Relaxed structures: BaNiO3

Biaxial strain was applied to BaNiO3 in the (11-20) plane. Positive strain is tensile. The atoms and the rest of the lattice relaxed, so that the only stress is the imposed one.

BaNiO3 (P63/mmc), -2% biaxial strain in the (11-20) plane, relaxed in HSE06 (VASP):
{"group": "Cmcm", "cell": {"a": 5.716, "b": 9.58, "c": 4.683}, "sites": [["Ba", "4c", 0, 0.3335, 0.75], ["Ni", "4a", 0, 0, 0], ["O", "4c", 0, 0.1493, 0.25], ["O", "8g", 0.2175, 0.0742, 0.75]]}

BaNiO3 (P63/mmc), -2% biaxial strain in the (11-20) plane, relaxed in PBEsol (VASP):
{"group": "Cmcm", "cell": {"a": 5.659, "b": 9.478, "c": 4.683}, "sites": [["Ba", "4c", 0, 0.3337, 0.75], ["Ni", "4a", 0, 0, 0], ["O", "4c", 0, 0.1527, 0.25], ["O", "8g", 0.2223, 0.0758, 0.75]]}

BaNiO3 (P63/mmc), -2% biaxial strain in the (11-20) plane, relaxed in r2SCAN (VASP):
{"group": "Cmcm", "cell": {"a": 5.722, "b": 9.587, "c": 4.689}, "sites": [["Ba", "4c", 0, 0.3338, 0.75], ["Ni", "4a", 0, 0, 0], ["O", "4c", 0, 0.151, 0.25], ["O", "8g", 0.2199, 0.075, 0.75]]}

BaNiO3 (P63/mmc), -1% biaxial strain in the (11-20) plane, relaxed in HSE06 (VASP):
{"group": "Cmcm", "cell": {"a": 5.678, "b": 9.677, "c": 4.731}, "sites": [["Ba", "4c", 0, 0.3333, 0.75], ["Ni", "4a", 0, 0, 0], ["O", "4c", 0, 0.1475, 0.25], ["O", "8g", 0.218, 0.0735, 0.75]]}

BaNiO3 (P63/mmc), -1% biaxial strain in the (11-20) plane, relaxed in PBEsol (VASP):
{"group": "Cmcm", "cell": {"a": 5.62, "b": 9.575, "c": 4.73}, "sites": [["Ba", "4c", 0, 0.3334, 0.75], ["Ni", "4a", 0, 0, 0], ["O", "4c", 0, 0.1508, 0.25], ["O", "8g", 0.2228, 0.0751, 0.75]]}

BaNiO3 (P63/mmc), -1% biaxial strain in the (11-20) plane, relaxed in r2SCAN (VASP):
{"group": "Cmcm", "cell": {"a": 5.683, "b": 9.684, "c": 4.737}, "sites": [["Ba", "4c", 0, 0.3335, 0.75], ["Ni", "4a", 0, 0, 0], ["O", "4c", 0, 0.1492, 0.25], ["O", "8g", 0.2205, 0.0743, 0.75]]}

BaNiO3 (P63/mmc), +1% biaxial strain in the (11-20) plane, relaxed in HSE06 (VASP):
{"group": "Cmcm", "cell": {"a": 5.612, "b": 9.873, "c": 4.826}, "sites": [["Ba", "4c", 0, 0.3335, 0.25], ["Ni", "4a", 0, 0, 0], ["O", "4c", 0, 0.1439, 0.75], ["O", "8g", 0.2189, 0.0722, 0.25]]}

BaNiO3 (P63/mmc), +1% biaxial strain in the (11-20) plane, relaxed in PBEsol (VASP):
{"group": "Cmcm", "cell": {"a": 5.55, "b": 9.768, "c": 4.826}, "sites": [["Ba", "4c", 0, 0.3334, 0.25], ["Ni", "4a", 0, 0, 0], ["O", "4c", 0, 0.147, 0.75], ["O", "8g", 0.2237, 0.0738, 0.25]]}

BaNiO3 (P63/mmc), +1% biaxial strain in the (11-20) plane, relaxed in r2SCAN (VASP):
{"group": "Cmcm", "cell": {"a": 5.615, "b": 9.88, "c": 4.832}, "sites": [["Ba", "4c", 0, 0.3334, 0.25], ["Ni", "4a", 0, 0, 0], ["O", "4c", 0, 0.1455, 0.75], ["O", "8g", 0.2214, 0.073, 0.25]]}

BaNiO3 (P63/mmc), +2% biaxial strain in the (11-20) plane, relaxed in HSE06 (VASP):
{"group": "Cmcm", "cell": {"a": 5.582, "b": 9.971, "c": 4.874}, "sites": [["Ba", "4c", 0, 0.334, 0.25], ["Ni", "4a", 0, 0, 0], ["O", "4c", 0, 0.1421, 0.75], ["O", "8g", 0.2193, 0.0715, 0.25]]}

BaNiO3 (P63/mmc), +2% biaxial strain in the (11-20) plane, relaxed in PBEsol (VASP):
{"group": "Cmcm", "cell": {"a": 5.519, "b": 9.865, "c": 4.874}, "sites": [["Ba", "4c", 0, 0.3337, 0.25], ["Ni", "4a", 0, 0, 0], ["O", "4c", 0, 0.1451, 0.75], ["O", "8g", 0.224, 0.0731, 0.25]]}

BaNiO3 (P63/mmc), +2% biaxial strain in the (11-20) plane, relaxed in r2SCAN (VASP):
{"group": "Cmcm", "cell": {"a": 5.584, "b": 9.978, "c": 4.88}, "sites": [["Ba", "4c", 0, 0.3336, 0.25], ["Ni", "4a", 0, 0, 0], ["O", "4c", 0, 0.1437, 0.75], ["O", "8g", 0.2218, 0.0723, 0.25]]}

BaNiO3 (P63/mmc), +2% biaxial strain in the (11-20) plane, relaxed in vdW-DF3-opt2 (Quantum ESPRESSO):
{"group": "Cmcm", "cell": {"a": 5.574, "b": 9.961, "c": 4.902}, "sites": [["Ba", "4c", 0, 0.3334, 0.25], ["Ni", "4a", 0, 0, 0], ["O", "4c", 0, 0.1449, 0.75], ["O", "8g", 0.2237, 0.073, 0.25]]}

BaNiO3 (P63/mmc), +2% biaxial strain in the (11-20) plane, other dimensions held, relaxed in HSE06 (VASP):
{"group": "Cmcm", "cell": {"a": 5.644, "b": 9.971, "c": 4.874}, "sites": [["Ba", "4c", 0, 0.3339, 0.25], ["Ni", "4a", 0, 0, 0], ["O", "4c", 0, 0.1423, 0.75], ["O", "8g", 0.2174, 0.0714, 0.25]]}

BaNiO3 (P63/mmc), +2% biaxial strain in the (11-20) plane, other dimensions held, relaxed in PBEsol (VASP):
{"group": "Cmcm", "cell": {"a": 5.584, "b": 9.865, "c": 4.874}, "sites": [["Ba", "4c", 0, 0.3337, 0.25], ["Ni", "4a", 0, 0, 0], ["O", "4c", 0, 0.1453, 0.75], ["O", "8g", 0.2219, 0.073, 0.25]]}

BaNiO3 (P63/mmc), +2% biaxial strain in the (11-20) plane, other dimensions held, relaxed in r2SCAN (VASP):
{"group": "Cmcm", "cell": {"a": 5.648, "b": 9.978, "c": 4.88}, "sites": [["Ba", "4c", 0, 0.3336, 0.25], ["Ni", "4a", 0, 0, 0], ["O", "4c", 0, 0.1439, 0.75], ["O", "8g", 0.2198, 0.0722, 0.25]]}
